BaCa3Te4 (Pm-3m)

This crystal was built from BaSr3Te4 (Pm-3m) by replacing Sr by Ca.

How was it computed?
We optimised the atoms and lattice with plane-wave r2SCAN in VASP, keeping the symmetry. We then ran the hybrid HSE06 (VASP) on the result.

Computing times, on virtual CPUs of a shared Intel Xeon server
Method | k-points | One run
r2SCAN (VASP) | 4×4×4 | 3.3 min on 1 CPU
MS2 (VASP) | 4×4×4 | 6.2 min on 1 CPU
mTASK (VASP) | 4×4×4 | 22 min on 1 CPU
HSE06 (VASP) | 2×2×2 | 4.4 min on 1 CPU
r2SCANh (VASP) | 2×2×2 | 4.6 min on 1 CPU
One run is the wall time to compute the 8-atom cell from scratch, at fixed geometry with those k-points, plus any analysis of its bands, orbitals and charges, which differs between methods.

Spin-orbit coupling is left out of the gap, though the crystal holds Te. A mobility here is the drift mobility that phonons alone allow, with no impurities, defects or alloy disorder; a Hall mobility can be 0.6 to 2 times that. It is from the Boltzmann equation at the r2SCAN geometry, with bands fitted to a separate HSE06 run and spin–orbit coupling added. The phonons and couplings are PBEsol's, as the program for them takes no meta-GGA. The phonons are adjusted to match the speeds of sound and zone-centre vibrations of r2SCAN (VASP), and PBEsol's permittivity is lowered by a rule tuned to measured ones. In tests with r2SCAN the mobility was 0.7 to 1.2 times the highest measured one for the purest crystals (Si, Ge, GaAs and InP). Across 33 crystals this ratio was typically 1.3, as it was with PBEsol, and between 0.8 and 5 in four cases out of five. A change of under about 10% can be numerical.

Where are the atoms?
data_BaCa3Te4
_symmetry_space_group_name_H-M 'Pm-3m'
_symmetry_Int_Tables_number 221
_cell_length_a 6.6
_cell_length_b 6.6
_cell_length_c 6.6
_cell_angle_alpha 90
_cell_angle_beta 90
_cell_angle_gamma 90
loop_
_atom_site_label
_atom_site_fract_x
_atom_site_fract_y
_atom_site_fract_z
Ca1 0 0.5 0.5
Te1 0.5 0.5 0.5
Te2 0 0 0.5
Ba1 0 0 0

What is known of its stability?
At 0 K, r2SCAN finds no imaginary vibration at the zone centre.

What does the calculation predict?
Method | Band gap (eV) | Formation energy (eV/atom) | Volume per atom (Å³) | Electron mobility at 300 K (mean over directions), in cm²/(V s)
r2SCAN | 1.94 | −1.897 | 35.94 | 55.8
HSE06 | 2.33 | n/a | n/a | n/a

In r2SCAN the gap is direct; the valence edge is mainly Te p; the conduction edge is mainly Ca d. mTASK in the program VASP disagrees on the band gap, giving 3.11 eV. PBEsol in the program Quantum ESPRESSO disagrees on the band gap, giving 1.31 eV.